Orthorhombic Au2Cu3 from first principles

Au2Cu3 was derived from Au2Ag3 (R-3m) by replacing Ag by Cu, then relaxing it anew from a structure of space group Fdd2.

How was it computed?
VASP relaxed the cell in r2SCAN, with PBE PAW potentials (Cu, Au), a 500 eV cutoff, Gaussian smearing of 0.1 eV. A copy was also relaxed with PBEsol (VASP), the machine-learned potential PET-OMAD-S and SOGGA (VASP).

Computing times, on virtual CPUs of a shared Intel Xeon server
Method | k-points | One run
r2SCAN (VASP) | 8×8×8 | 2.8 min on 16 CPUs
PBEsol (VASP) | 8×8×8 | 2.6 min on 4 CPUs
SOGGA (VASP) | 8×8×8 | 2.8 min on 4 CPUs
PET-OMAD-S | n/a | under 1 s on 1 CPU
One run is the wall time to compute the 10-atom cell from scratch, at fixed geometry with those k-points, plus any analysis of its bands, orbitals and charges, which differs between methods.

SOGGA is a GGA for solids, which keeps the gradient expansion to second order. The density of states is a broadened average over interpolated bands, and can be 20% or more from the value at the Fermi level itself.

Where are the atoms?
The crystal is orthorhombic (Fdd2). Its primitive cell in fractional coordinates:
a, b, c = 4.873, 5.109, 6.892 Å; α, β, γ = 80.3°, 110.7°, 118.48°
Cu 0.96 0 0
Cu 0.71 0.5 0.5
Cu 0.4649 0.0827 0.8007
Cu 0.5815 0.9173 0.1993
Cu 0.1322 0.4173 0.3007
Cu 0.4142 0.5827 0.6993
Au 0.8823 0.0679 0.6043
Au 0.21 0.9321 0.3957
Au 0.5643 0.4321 0.1043
Au 0.028 0.5679 0.8957

What does the calculation predict?
Property | r2SCAN | PBEsol | PET-OMAD-S | SOGGA
Formation energy (eV/atom) | −0.012 | −0.009 | −0.011 | −0.005
Volume per atom (Å³) | 14.11 | 13.79 | 13.75 | 13.61
Bulk modulus (GPa) | n/a | n/a | 155 | n/a
Density of states at E_F (states/eV per atom) | 0.31 | 0.33 | n/a | 0.33

It has no band gap in r2SCAN.

What is known of its stability?
At 0 K, PET-OMAD-S finds no imaginary vibration in a supercell of 80 atoms. In r2SCAN another structure, of space group C2/m, lies 26 meV/atom lower.